Relaxed structures: TaW5

Hydrostatic pressure was applied to TaW5. The atoms and the lattice relaxed at each pressure.

TaW5 (Cmmm), relaxed in LDA (VASP):
{"group": "Cmmm", "cell": {"a": 4.458, "b": 9.464, "c": 4.454}, "sites": [["Ta", "2a", 0, 0, 0], ["W", "2c", 0, 0.5, 0.5], ["W", "4i", 0, 0.3315, 0], ["W", "4j", 0, 0.1678, 0.5]]}

TaW5 (Cmmm), relaxed in vdW-DF3-opt1 (Quantum ESPRESSO):
{"group": "Cmmm", "cell": {"a": 4.493, "b": 9.54, "c": 4.49}, "sites": [["Ta", "2a", 0, 0, 0], ["W", "2c", 0, 0.5, 0.5], ["W", "4i", 0, 0.3316, 0], ["W", "4j", 0, 0.1677, 0.5]]}

TaW5 (Cmmm), at 1.5 GPa, relaxed in r2SCAN (our DFT code):
{"group": "Cmmm", "cell": {"a": 4.496, "b": 9.557, "c": 4.497}, "sites": [["Ta", "2a", 0, 0, 0], ["W", "2c", 0, 0.5, 0.5], ["W", "4i", 0, 0.3313, 0], ["W", "4j", 0, 0.1679, 0.5]]}

TaW5 (Cmmm), at 1.5 GPa, relaxed in PBEsol (our DFT code):
{"group": "Cmmm", "cell": {"a": 4.477, "b": 9.506, "c": 4.474}, "sites": [["Ta", "2a", 0, 0, 0], ["W", "2c", 0, 0.5, 0.5], ["W", "4i", 0, 0.3315, 0], ["W", "4j", 0, 0.1678, 0.5]]}

TaW5 (Cmmm), at 1.5 GPa, relaxed in HSE06 (our DFT code):
{"group": "Cmmm", "cell": {"a": 4.494, "b": 9.539, "c": 4.486}, "sites": [["Ta", "2a", 0, 0, 0], ["W", "2c", 0, 0.5, 0.5], ["W", "4i", 0, 0.3311, 0], ["W", "4j", 0, 0.1681, 0.5]]}

TaW5 (Cmmm), at 3 GPa, relaxed in r2SCAN (our DFT code):
{"group": "Cmmm", "cell": {"a": 4.489, "b": 9.541, "c": 4.489}, "sites": [["Ta", "2a", 0, 0, 0], ["W", "2c", 0, 0.5, 0.5], ["W", "4i", 0, 0.3313, 0], ["W", "4j", 0, 0.1679, 0.5]]}

TaW5 (Cmmm), at 3 GPa, relaxed in PBEsol (our DFT code):
{"group": "Cmmm", "cell": {"a": 4.47, "b": 9.491, "c": 4.467}, "sites": [["Ta", "2a", 0, 0, 0], ["W", "2c", 0, 0.5, 0.5], ["W", "4i", 0, 0.3316, 0], ["W", "4j", 0, 0.1678, 0.5]]}

TaW5 (Cmmm), at 3 GPa, relaxed in HSE06 (our DFT code):
{"group": "Cmmm", "cell": {"a": 4.487, "b": 9.524, "c": 4.479}, "sites": [["Ta", "2a", 0, 0, 0], ["W", "2c", 0, 0.5, 0.5], ["W", "4i", 0, 0.3311, 0], ["W", "4j", 0, 0.168, 0.5]]}

TaW5 (Cmmm), at 6 GPa, relaxed in r2SCAN (our DFT code):
{"group": "Cmmm", "cell": {"a": 4.475, "b": 9.51, "c": 4.475}, "sites": [["Ta", "2a", 0, 0, 0], ["W", "2c", 0, 0.5, 0.5], ["W", "4i", 0, 0.3314, 0], ["W", "4j", 0, 0.1679, 0.5]]}

TaW5 (Cmmm), at 6 GPa, relaxed in PBEsol (our DFT code):
{"group": "Cmmm", "cell": {"a": 4.456, "b": 9.461, "c": 4.453}, "sites": [["Ta", "2a", 0, 0, 0], ["W", "2c", 0, 0.5, 0.5], ["W", "4i", 0, 0.3316, 0], ["W", "4j", 0, 0.1677, 0.5]]}

TaW5 (Cmmm), at 6 GPa, relaxed in LDA (VASP):
{"group": "Cmmm", "cell": {"a": 4.431, "b": 9.407, "c": 4.428}, "sites": [["Ta", "2a", 0, 0, 0], ["W", "2c", 0, 0.5, 0.5], ["W", "4i", 0, 0.3316, 0], ["W", "4j", 0, 0.1678, 0.5]]}

TaW5 (Cmmm), at 6 GPa, relaxed in vdW-DF3-opt1 (Quantum ESPRESSO):
{"group": "Cmmm", "cell": {"a": 4.465, "b": 9.478, "c": 4.462}, "sites": [["Ta", "2a", 0, 0, 0], ["W", "2c", 0, 0.5, 0.5], ["W", "4i", 0, 0.3317, 0], ["W", "4j", 0, 0.1676, 0.5]]}

TaW5 (Cmmm), at 6 GPa, relaxed in r2SCAN+D3(BJ) (our DFT code):
{"group": "Cmmm", "cell": {"a": 4.461, "b": 9.476, "c": 4.46}, "sites": [["Ta", "2a", 0, 0, 0], ["W", "2c", 0, 0.5, 0.5], ["W", "4i", 0, 0.3315, 0], ["W", "4j", 0, 0.1678, 0.5]]}

TaW5 (Cmmm), at 6 GPa, relaxed in HSE06 (our DFT code):
{"group": "Cmmm", "cell": {"a": 4.473, "b": 9.495, "c": 4.465}, "sites": [["Ta", "2a", 0, 0, 0], ["W", "2c", 0, 0.5, 0.5], ["W", "4i", 0, 0.3312, 0], ["W", "4j", 0, 0.168, 0.5]]}
